Relaxed structures: Ga2SeS

In Ga2SeS, every Ga atom was replaced by Al or In. Each began in the structure of Ga2SeS, and the atoms and the lattice relaxed within its symmetry.

Ga2SeS (R3m), relaxed in rev-vdW-DF2 (VASP):
{"group": "R3m", "cell": {"a": 3.698, "c": 23.574}, "sites": [["Ga", "3a", 0, 0, 0.0539], ["Ga", "3a", 0, 0, 0.9499], ["S", "3a", 0, 0, 0.7652], ["Se", "3a", 0, 0, 0.565]]}

Ga2SeS (R3m), relaxed in PBEsol+D3(BJ) (GPAW):
{"group": "R3m", "cell": {"a": 3.641, "c": 22.776}, "sites": [["Ga", "3a", 0, 0, 0.0514], ["Ga", "3a", 0, 0, 0.9449], ["S", "3a", 0, 0, 0.2314], ["Se", "3a", 0, 0, 0.4384]]}

Ga2SeS (R3m), relaxed in LDA (CP2K):
{"group": "R3m", "cell": {"a": 3.636, "c": 23.133}, "sites": [["Ga", "3a", 0, 0, 0.054], ["Ga", "3a", 0, 0, 0.9498], ["S", "3a", 0, 0, 0.7657], ["Se", "3a", 0, 0, 0.5645]]}

Al2SeS (R3m), relaxed in rev-vdW-DF2 (VASP):
{"group": "R3m", "cell": {"a": 3.666, "c": 24.099}, "sites": [["Al", "3a", 0, 0, 0.0558], ["Al", "3a", 0, 0, 0.9485], ["S", "3a", 0, 0, 0.7649], ["Se", "3a", 0, 0, 0.5648]]}

Al2SeS (R3m), relaxed in PBEsol+D3(BJ) (GPAW):
{"group": "R3m", "cell": {"a": 3.599, "c": 23.462}, "sites": [["Al", "3a", 0, 0, 0.0568], ["Al", "3a", 0, 0, 0.9474], ["S", "3a", 0, 0, 0.7679], ["Se", "3a", 0, 0, 0.5619]]}

In2SeS (R3m), relaxed in rev-vdW-DF2 (VASP):
{"group": "R3m", "cell": {"a": 3.975, "c": 24.695}, "sites": [["In", "3a", 0, 0, 0.0588], ["In", "3a", 0, 0, 0.9452], ["S", "3a", 0, 0, 0.772], ["Se", "3a", 0, 0, 0.5581]]}

In2SeS (R3m), relaxed in PBEsol+D3(BJ) (GPAW):
{"group": "R3m", "cell": {"a": 3.879, "c": 23.782}, "sites": [["In", "3a", 0, 0, 0.0597], ["In", "3a", 0, 0, 0.9443], ["S", "3a", 0, 0, 0.7749], ["Se", "3a", 0, 0, 0.5551]]}

In2SeS (R3m), relaxed in LDA (CP2K):
{"group": "R3m", "cell": {"a": 3.902, "c": 24.151}, "sites": [["In", "3a", 0, 0, 0.055], ["In", "3a", 0, 0, 0.9411], ["S", "3a", 0, 0, 0.2271], ["Se", "3a", 0, 0, 0.4428]]}

Al2SeS (R3m), held on the lattice of Ga2SeS, relaxed in rev-vdW-DF2 (VASP):
{"group": "R3m", "cell": {"a": 3.698, "c": 23.573}, "sites": [["Al", "3a", 0, 0, 0.0568], ["Al", "3a", 0, 0, 0.9476], ["S", "3a", 0, 0, 0.766], ["Se", "3a", 0, 0, 0.5636]]}

Al2SeS (R3m), held on the lattice of Ga2SeS, relaxed in PBEsol+D3(BJ) (GPAW):
{"group": "R3m", "cell": {"a": 3.642, "c": 22.785}, "sites": [["Al", "3a", 0, 0, 0.0537], ["Al", "3a", 0, 0, 0.9419], ["S", "3a", 0, 0, 0.2308], ["Se", "3a", 0, 0, 0.4396]]}

Al2SeS (R3m), held on the lattice of Ga2SeS, relaxed in LDA (CP2K):
{"group": "R3m", "cell": {"a": 3.636, "c": 23.132}, "sites": [["Al", "3a", 0, 0, 0.057], ["Al", "3a", 0, 0, 0.9471], ["S", "3a", 0, 0, 0.7673], ["Se", "3a", 0, 0, 0.5626]]}
